Tetragonal Fe3Pd4Cu from first principles

Fe3Pd4Cu was derived from Fe3Rh4Cu (P4/mmm) by replacing Rh by Pd.

PBEsol: plane-wave DFT (VASP), gave the structure
PET-OMat-S: machine-learned potential, relaxed for itself

Computing times, on virtual CPUs of a shared Intel Xeon server
Method | k-points | One run
PBEsol (VASP) | 8×8×6 | not given
TASK (VASP) | 8×8×6 | not given
r2SCAN (VASP) | 8×8×6 | not given
PET-OMat-S | n/a | under 1 s on 1 CPU
PBEsol+DMFT (w2dynamics) | 10×10×8 | 11 min on 16 CPUs
One run is the wall time to compute the 8-atom cell from scratch, at fixed geometry with those k-points, plus any analysis of its bands, orbitals and charges, which differs between methods. DMFT's k-points and times are for primitive cells, which can have fewer atoms, and one run covers its bands and all the iterations of its loop.

A machine-learned potential finds that this structure, once disturbed, distorts and gains at least 44 meV per atom. In a related crystal, the magnetocrystalline anisotropy (positive for an easy axis) still moved with levels on about a quarter more k-points along each axis than its usual fine mesh. The anisotropy is the energy with the spins across an axis, as a mean over such directions, less that with them along it. Here that axis is the crystal's main axis of symmetry. It is the spin-orbit part alone, with no dipolar or shape energy, for a perfectly ordered crystal at 0 K, from the magnetic force theorem on a finer k-mesh than the one listed (in the first method, 15×15×12). In tests on 17 metals, PBEsol gave the measured sign for 16, but came within a factor of two for only 10. Bulk Fe3Pd4Cu was computed with parallel spins. At its relaxed geometry under PBEsol, the lower of two antiparallel starts ends about 40 meV per magnetic atom higher, and no other order was tried.

The crystal is tetragonal (P4/mmm). Its primitive cell in POSCAR format:
Fe3Pd4Cu
1.0
4.4092 0 0
0 4.4092 0
0 0 5.4925
Fe Cu Pd
3 1 4
Direct
0 0 0
0 0 0.5
0.5 0.5 0
0.5 0.5 0.5
0 0.5 0.249
0 0.5 0.751
0.5 0 0.249
0.5 0 0.751

At 0 K, PET-OMat-S finds it unstable against strain.

Formation energy (eV/atom): PBEsol gives 0.015, PET-OMat-S gives −0.028
Spin moment per atom (μB): PBEsol gives 1.30
Volume per atom (Å³): PBEsol gives 13.35, PET-OMat-S gives 14.01
Magnetocrystalline anisotropy (positive for an easy axis), in meV/atom: PBEsol gives 0.135

It has no band gap in PBEsol, and the states at the Fermi level are mainly Fe d and Pd d. Dynamical mean-field theory (PBEsol+DMFT in w2dynamics; U = 6.6 eV and J = 0.82 eV on Fe d; U = 5.1 eV and J = 0.7 eV on Pd d) describes the paramagnet at 600 K. Such results depend on U and J. The paramagnet is a metal whose carriers scatter strongly off the large moments of Fe, so no mass enhancement is given. It has unscreened d moments of up to 2.9 μB.